Relaxed structures: W2Mo2S7Se

In W2Mo2S7Se, every Mo atom was replaced by Ti or V. Each began in the structure of W2Mo2S7Se, and the atoms and the lattice relaxed within its symmetry.

W2V2S7Se (Pm), held on the lattice of W2Mo2S7Se, relaxed in PBE+D3(BJ):
{"group": "Pm", "cell": {"a": 5.485, "b": 3.169, "c": 12.217, "beta": 90.04}, "sites": [["S", "1a", 0.3362, 0, 0.8771], ["S", "1a", 0.6648, 0, 0.1229], ["S", "1a", 0.6657, 0, 0.3726], ["S", "1b", 0.178, 0.5, 0.1242], ["S", "1b", 0.1784, 0.5, 0.371], ["S", "1b", 0.821, 0.5, 0.6304], ["S", "1b", 0.8211, 0.5, 0.8797], ["Se", "1a", 0.3349, 0, 0.6166], ["V", "1a", 0.3345, 0, 0.2478], ["V", "1a", 0.6712, 0, 0.755], ["W", "1b", 0.1533, 0.5, 0.7551], ["W", "1b", 0.8409, 0.5, 0.2477]]}
